Computed properties of CdAgCl3 (P-31m)

CdAgCl3 was derived from MgAgCl3 (P-31m) by replacing Mg by Cd.

Method
We optimised the atoms and lattice with plane-wave r2SCAN in our DFT code, keeping the symmetry. We then ran G0W0@r2SCAN (VASP) on the result. For comparison we relaxed it with PBEsol (our DFT code).

Computing times, on virtual CPUs of a shared Intel Xeon server
Method | k-points | One run
r2SCAN (our DFT code) | 5×5×5 | 2.2 min on 1 CPU
PBEsol (our DFT code) | 5×5×5 | 67 s on 1 CPU
r2SCAN-L (VASP) | 5×5×5 | not given
r2SCAN+D4 (our DFT code) | 5×5×5 | 74 s on 1 CPU
HSE06 (VASP) | 3×3×3 | not given
HSE12s (VASP) | 3×3×3 | not given
G0W0@r2SCAN (VASP) | 3×3×2 | not given
evGW0@r2SCAN (VASP) | 2×2×2 | not given
One run is the wall time to compute the 10-atom cell from scratch, at fixed geometry with those k-points, plus any analysis of its bands, orbitals and charges, which differs between methods. Semilocal runs correct the energies, forces and stresses of HSE12s (VASP) for a coarse k-mesh, and a single run's time leaves them out.

The G0W0@r2SCAN gap is rough, as its basis and k-mesh aren't fully converged.

Structure
data_CdAgCl3
_symmetry_space_group_name_H-M 'P-31m'
_symmetry_Int_Tables_number 162
_cell_length_a 6.875
_cell_length_b 6.875
_cell_length_c 6.086
_cell_angle_alpha 90
_cell_angle_beta 90
_cell_angle_gamma 120
loop_
_atom_site_label
_atom_site_fract_x
_atom_site_fract_y
_atom_site_fract_z
Cd1 0.3333 0.6667 0
Cl1 0 0.3641 0.2432
Ag1 0 0 0.2467

Properties
Band gap (eV): r2SCAN gives 2.81, G0W0@r2SCAN gives 4.24, PBEsol gives 2.18
Formation energy (eV/atom): r2SCAN gives −1.063, PBEsol gives −0.854
Volume per atom (Å³): r2SCAN gives 24.91, PBEsol gives 24.08
Mean static permittivity: PBEsol gives 7.6

In r2SCAN the gap is nearly direct; the valence edge is mainly Cl p and Ag d. The self-consistent evGW0@r2SCAN in the program VASP gives a band gap of 4.54 eV. The hybrid HSE12s in the program VASP disagrees on the volume per atom, giving 27.43 Å³. The machine-learned potential SevenNet-0 disagrees on the volume per atom, giving 26.98 Å³. The hybrid HSE06 in our DFT code has no result, as it relaxes the parent to another structure. The hybrid HSE12s+SOC in our DFT code has no result, as its relaxation didn't settle in 14 steps.

Stability
At 0 K, r2SCAN finds a vibration that is very soft or unstable, though PBEsol finds no imaginary vibration at the zone centre.